Relaxed structures: Ni3Pd

The outermost plane of Ni on both faces of a (111) film of Ni3Pd was replaced by Co, Cu or Au. The film has 16 atoms in its cell. They relaxed, at the in-plane lattice that an earlier step gave it.

A (111) film of Ni3Pd, about 8 Å thick, spin-polarized, relaxed in PBE (VASP):
16
Lattice="5.1551 0 0 -2.5776 4.4645 0 0 0 19.3117" pbc="T T F"
Pd 2.578 1.488 6.438
Ni 0 1.451 6.574
Ni -1.321 3.739 6.574
Ni 1.321 3.739 6.574
Ni 1.304 0.753 8.6
Ni 3.851 0.753 8.6
Pd 0 2.976 8.636
Ni 2.578 2.958 8.6
Pd 0 0 10.676
Ni 2.578 0.018 10.711
Ni 1.304 2.223 10.711
Ni 3.851 2.223 10.711
Ni 0 1.525 12.737
Ni -1.257 3.702 12.737
Ni 1.257 3.702 12.737
Pd 2.578 1.488 12.874

A (111) film of Ni3Pd, about 8 Å thick, with Co for the outermost Ni, spin-polarized, relaxed in PBE (VASP):
16
Lattice="5.1551 0 0 -2.5776 4.4645 0 0 0 19.4485" pbc="T T F"
Pd 2.578 1.488 6.457
Co 0 1.416 6.656
Co -1.351 3.756 6.656
Co 1.351 3.756 6.656
Ni 1.297 0.749 8.63
Ni 3.858 0.749 8.63
Ni 2.578 2.966 8.63
Pd 0 2.976 8.704
Pd 0 0 10.745
Ni 2.578 0.01 10.818
Ni 1.297 2.227 10.818
Ni 3.858 2.227 10.818
Co 0 1.56 12.793
Co -1.227 3.684 12.793
Co 1.227 3.684 12.793
Pd 2.578 1.488 12.991

A (111) film of Ni3Pd, about 8 Å thick, with Cu for the outermost Ni, spin-polarized, relaxed in PBE (VASP):
16
Lattice="5.1551 0 0 -2.5776 4.4645 0 0 0 19.4485" pbc="T T F"
Pd 2.578 1.488 6.501
Cu 0 1.469 6.565
Cu -1.306 3.73 6.565
Cu 1.306 3.73 6.565
Ni 1.31 0.756 8.668
Ni 3.845 0.756 8.668
Pd 0 2.976 8.704
Ni 2.578 2.952 8.668
Pd 0 0 10.744
Ni 2.578 0.025 10.78
Ni 1.31 2.22 10.78
Ni 3.845 2.22 10.78
Cu 0 1.508 12.883
Pd 2.578 1.488 12.947
Cu -1.272 3.711 12.883
Cu 1.272 3.711 12.883

A (111) film of Ni3Pd, about 8 Å thick, with Au for the outermost Ni, spin-polarized, relaxed in PBE (VASP):
16
Lattice="5.1551 0 0 -2.5776 4.4645 0 0 0 19.4485" pbc="T T F"
Au 0 1.484 5.891
Au -1.293 3.723 5.891
Au 1.293 3.723 5.891
Pd 2.578 1.488 6.746
Pd 0 2.976 8.402
Ni 1.238 0.715 8.793
Ni 3.917 0.715 8.793
Ni 2.578 3.035 8.793
Ni -1.238 2.261 10.656
Ni 1.238 2.261 10.656
Ni 0 4.406 10.656
Pd 0 0 11.047
Pd 2.578 1.488 12.703
Au 0 1.493 13.557
Au -1.285 3.718 13.557
Au 1.285 3.718 13.557
